Relaxed structures: Ta2VC3

Films of Ta2VC3 with (10-10) faces were cut to different thicknesses. Each has the bulk's composition, and bare surfaces. Indices refer to the conventional cell of the ordered crystal (P-3m1). On the cubic axes of the simpler crystal in which V and Ta aren't told apart, (10-10) is of the type {211}. The in-plane lattice was held at the bulk's, and all atoms relaxed.

The (10-10) surface of Ta2VC3 (P-3m1), 5.4 Å film, relaxed in PBE (GPAW):
12
Lattice="3.1155 0 0 0 7.5297 0 0 0 17.4954" pbc="T T F"
Ta 0 2.346 6.744
C 0 6.571 6.653
C 1.558 3.649 7.303
V 1.558 7.389 7.468
Ta 0 5.017 8.064
C 0 1.225 8.388
C 1.558 6.305 9.107
Ta 1.558 2.513 9.431
V 0 0.141 10.027
C 0 3.881 10.193
C 1.558 0.958 10.842
Ta 1.558 5.183 10.751

The (10-10) surface of Ta2VC3 (P-3m1), 8.1 Å film, relaxed in PBE (GPAW):
18
Lattice="3.1155 0 0 0 7.5297 0 0 0 20.1926" pbc="T T F"
Ta 0 2.364 6.711
C 0 6.606 6.7
C 1.558 3.663 7.267
V 1.558 7.423 7.527
Ta 0 5.04 8.13
C 0 1.225 8.365
C 1.558 6.333 9.157
Ta 1.558 2.451 9.325
V 0 0 10.096
C 0 3.765 10.096
Ta 1.558 5.079 10.868
C 1.558 1.196 11.036
C 0 6.305 11.828
Ta 0 2.49 12.063
V 1.558 0.107 12.666
C 1.558 3.866 12.926
C 0 0.924 13.493
Ta 0 5.166 13.481

The (10-10) surface of Ta2VC3 (P-3m1), 10.8 Å film, relaxed in PBE (GPAW):
24
Lattice="3.1155 0 0 0 7.5297 0 0 0 22.8899" pbc="T T F"
Ta 0 2.336 6.685
C 0 6.602 6.696
C 1.558 3.655 7.249
V 1.558 7.391 7.541
Ta 0 4.999 8.123
C 0 1.202 8.355
C 1.558 6.317 9.172
Ta 1.558 2.454 9.258
V 0 0.069 10.096
C 0 3.785 10.076
Ta 1.558 5.102 10.925
C 1.558 1.169 11.022
C 0 6.361 11.868
Ta 0 2.428 11.965
C 1.558 3.745 12.814
V 1.558 7.46 12.794
Ta 0 5.076 13.632
C 0 1.213 13.718
C 1.558 6.328 14.535
Ta 1.558 2.53 14.767
V 0 0.139 15.349
C 0 3.875 15.641
C 1.558 0.927 16.194
Ta 1.558 5.193 16.205
